Relaxed structures: CoAl5

Films of CoAl5 were cut with (10-10) or (11-20) faces. Each has the bulk's composition, and bare surfaces. The in-plane lattice was held at the bulk's, and all atoms relaxed.

The (10-10) surface of CoAl5 (P-3m1), 12.1 Å film, spin-polarized, relaxed in PBEsol:
30
Lattice="2.8019 0 0 0 12.9966 0 0 0 24.2903" pbc="T T F"
Al 0 4.794 6.275
Al 0 11.964 7.041
Al 1.401 6.985 7.247
Al 0 2.273 7.319
Co 1.401 0.544 8.115
Al 0 9.276 8.081
Al 1.401 4.507 8.685
Al 1.401 11.384 9.377
Al 0 6.757 9.686
Al 1.401 2.066 10.011
Co 0 0.128 10.199
Al 1.401 8.944 10.667
Al 0 4.292 11.096
Al 0 11.109 11.828
Co 1.401 0 12.145
Al 1.401 6.498 12.145
Al 0 1.888 12.462
Al 0 8.705 13.194
Al 1.401 4.053 13.624
Co 0 12.868 14.091
Al 1.401 10.93 14.279
Al 0 6.24 14.604
Al 1.401 1.613 14.913
Al 1.401 8.489 15.605
Al 0 3.721 16.21
Co 1.401 12.453 16.176
Al 1.401 6.012 17.043
Al 0 10.723 16.971
Al 0 1.033 17.249
Al 0 8.203 18.015

The (11-20) surface of CoAl5 (P-3m1), 8.4 Å film, spin-polarized, relaxed in PBEsol:
36
Lattice="12.9966 0 0 0 4.8531 0 0 0 19.9841" pbc="T T F"
Al 8.821 0.743 6.533
Al 1.755 0.864 6.502
Al 11.242 3.989 6.502
Al 4.175 4.11 6.533
Al 6.498 2.427 6.556
Co 0 2.427 6.972
Al 4.146 1.66 7.828
Al 8.85 3.193 7.828
Co 0 0 7.926
Al 6.498 0 7.853
Al 11.102 1.518 7.904
Al 1.895 3.335 7.904
Al 8.827 0.752 9.325
Al 1.822 0.884 9.284
Al 6.498 2.427 9.317
Al 11.175 3.969 9.284
Al 4.169 4.101 9.325
Co 0 2.427 9.364
Co 0 0 10.62
Al 6.498 0 10.667
Al 11.175 1.542 10.7
Al 4.169 1.674 10.659
Al 8.827 3.179 10.659
Al 1.822 3.311 10.7
Al 1.895 0.908 12.08
Co 0 2.427 12.058
Al 6.498 2.427 12.131
Al 11.102 3.945 12.08
Al 8.85 0.766 12.156
Al 4.146 4.087 12.156
Co 0 0 13.012
Al 6.498 0 13.428
Al 11.242 1.563 13.482
Al 4.175 1.684 13.451
Al 8.821 3.17 13.451
Al 1.755 3.29 13.482
